Computed properties of Fe2AuGa (P4/mmm)

Fe2AuGa was derived from Re2AgAl (P4/mmm; itself made from MnZn by substitution) by replacing Al by Ga, then replacing Ag by Au, then replacing Re by Fe.

We optimised the atoms and lattice with plane-wave PBEsol in GPAW, keeping the symmetry. For comparison we relaxed it with revPBE (VASP).

Computing times, on virtual CPUs of a shared server
Method | k-points | One run
PBEsol (GPAW) | 12×12×5 | 2.6 min on 2 CPUs
revPBE (VASP) | 12×12×5 | not given
One run is the wall time to compute the 4-atom cell from scratch, at fixed geometry with those k-points, plus any analysis of its bands, orbitals and charges, which differs between methods.

The cell's proportions changed by 22% as it relaxed. The Fermi velocity is from interpolated bands, which at times puts it 10 to 20% too low. The density of states is a broadened average over interpolated bands, and can be 20% or more from the value at the Fermi level itself. Bulk Fe2AuGa was computed with parallel spins. At its relaxed geometry under PBEsol, the lower of two antiparallel starts ends about 15 meV per magnetic atom higher, and no other order was tried.

data_Fe2AuGa
_symmetry_space_group_name_H-M 'P4/mmm'
_symmetry_Int_Tables_number 123
_cell_length_a 2.73
_cell_length_b 2.73
_cell_length_c 7.288
_cell_angle_alpha 90
_cell_angle_beta 90
_cell_angle_gamma 90
loop_
_atom_site_label
_atom_site_fract_x
_atom_site_fract_y
_atom_site_fract_z
Ga1 0.5 0.5 0.5
Au1 0.5 0.5 0
Fe1 0 0 0.2677

Property | PBEsol | revPBE
Formation energy (eV/atom) | 0.044 | 0.040
Spin moment per atom (μB) | 1.21 | 1.28
Volume per atom (Å³) | 13.58 | 14.42
Density of states at E_F (states/eV per atom) | 0.74 | 0.76
Mean Fermi velocity (10⁵ m/s) | 2.8 | 2.8

It has no band gap in PBEsol, and the states at the Fermi level are mainly Fe d. The machine-learned potential MACE-MPA-0 has no result, as it relaxes the parent to another structure.

In PBEsol it is unstable against its elements.